Relaxed structures: Mn2O3

In Mn2O3, every Mn atom was replaced by Fe, Co or Ni. Each began in the structure of Mn2O3, and the atoms and the lattice relaxed within its symmetry.

Mn2O3 (Ia-3), spin-polarized, relaxed in r2SCAN (our DFT code):
{"group": "Ia-3", "cell": {"a": 9.419}, "sites": [["Mn", "8a", 0, 0, 0], ["Mn", "24d", 0, 0.25, 0.285], ["O", "48e", 0.0827, 0.1278, 0.6454]]}

Mn2O3 (Ia-3), spin-polarized, relaxed in LDA (Quantum ESPRESSO):
{"group": "Ia-3", "cell": {"a": 9.185}, "sites": [["Mn", "8a", 0, 0, 0], ["Mn", "24d", 0, 0.25, 0.2843], ["O", "48e", 0.0802, 0.125, 0.6445]]}

Mn2O3 (Ia-3), spin-polarized, relaxed in OFR2 (VASP):
{"group": "Ia-3", "cell": {"a": 9.389}, "sites": [["Mn", "8a", 0, 0, 0], ["Mn", "24d", 0, 0.25, 0.2847], ["O", "48e", 0.083, 0.128, 0.6445]]}

Fe2O3 (Ia-3), spin-polarized, relaxed in r2SCAN (our DFT code):
{"group": "Ia-3", "cell": {"a": 9.448}, "sites": [["Fe", "8a", 0, 0, 0], ["Fe", "24d", 0, 0.25, 0.2883], ["O", "48e", 0.0931, 0.1416, 0.6324]]}

Fe2O3 (Ia-3), spin-polarized, relaxed in OFR2 (VASP):
{"group": "Ia-3", "cell": {"a": 9.281}, "sites": [["Fe", "8a", 0, 0, 0], ["Fe", "24d", 0, 0.25, 0.2915], ["O", "48e", 0.0829, 0.1348, 0.6321]]}

Co2O3 (Ia-3), relaxed in r2SCAN (our DFT code):
{"group": "Ia-3", "cell": {"a": 8.859}, "sites": [["Co", "8a", 0, 0, 0], ["Co", "24d", 0, 0.25, 0.2881], ["O", "48e", 0.0923, 0.1409, 0.6361]]}

Co2O3 (Ia-3), relaxed in LDA (Quantum ESPRESSO):
{"group": "Ia-3", "cell": {"a": 8.739}, "sites": [["Co", "8a", 0, 0, 0], ["Co", "24d", 0, 0.25, 0.2854], ["O", "48e", 0.0936, 0.1412, 0.6354]]}

Co2O3 (Ia-3), relaxed in OFR2 (VASP):
{"group": "Ia-3", "cell": {"a": 8.834}, "sites": [["Co", "8a", 0, 0, 0], ["Co", "24d", 0, 0.25, 0.2868], ["O", "48e", 0.093, 0.1413, 0.6356]]}

Ni2O3 (Ia-3), spin-polarized, relaxed in PBEsol (our DFT code) (doubtful):
{"group": "Ia-3", "cell": {"a": 8.976}, "sites": [["Ni", "8a", 0, 0, 0], ["Ni", "24d", 0, 0.25, 0.2828], ["O", "48e", 0.0928, 0.1373, 0.6377]]}

Ni2O3 (Ia-3), spin-polarized, relaxed in LDA (Quantum ESPRESSO) (doubtful):
{"group": "Ia-3", "cell": {"a": 8.889}, "sites": [["Ni", "8a", 0, 0, 0], ["Ni", "24d", 0, 0.25, 0.2825], ["O", "48e", 0.0923, 0.1367, 0.6375]]}

Ni2O3 (Ia-3), spin-polarized, relaxed in OFR2 (VASP):
{"group": "Ia-3", "cell": {"a": 9.011}, "sites": [["Ni", "8a", 0, 0, 0], ["Ni", "24d", 0, 0.25, 0.285], ["O", "48e", 0.0895, 0.1347, 0.6403]]}

Ni2O3 (Ia-3), spin-polarized, relaxed in HISS (our DFT code):
{"group": "Ia-3", "cell": {"a": 9.017}, "sites": [["Ni", "8a", 0, 0, 0], ["Ni", "24d", 0, 0.25, 0.2869], ["O", "48e", 0.0873, 0.1316, 0.6463]]}

Co2O3 (Ia-3), held on the lattice of Mn2O3, spin-polarized, relaxed in r2SCAN (our DFT code):
{"group": "Ia-3", "cell": {"a": 9.408}, "sites": [["Co", "8a", 0, 0, 0], ["Co", "24d", 0, 0.25, 0.2921], ["O", "48e", 0.0809, 0.1217, 0.6479]]}

Co2O3 (Ia-3), held on the lattice of Mn2O3, spin-polarized, relaxed in PBEsol (our DFT code):
{"group": "Ia-3", "cell": {"a": 9.375}, "sites": [["Co", "8a", 0, 0, 0], ["Co", "24d", 0, 0.25, 0.2833], ["O", "48e", 0.0849, 0.1218, 0.6472]]}

Co2O3 (Ia-3), held on the lattice of Mn2O3, spin-polarized, relaxed in LDA (Quantum ESPRESSO):
{"group": "Ia-3", "cell": {"a": 9.185}, "sites": [["Co", "8a", 0, 0, 0], ["Co", "24d", 0, 0.25, 0.2815], ["O", "48e", 0.0868, 0.1249, 0.6445]]}
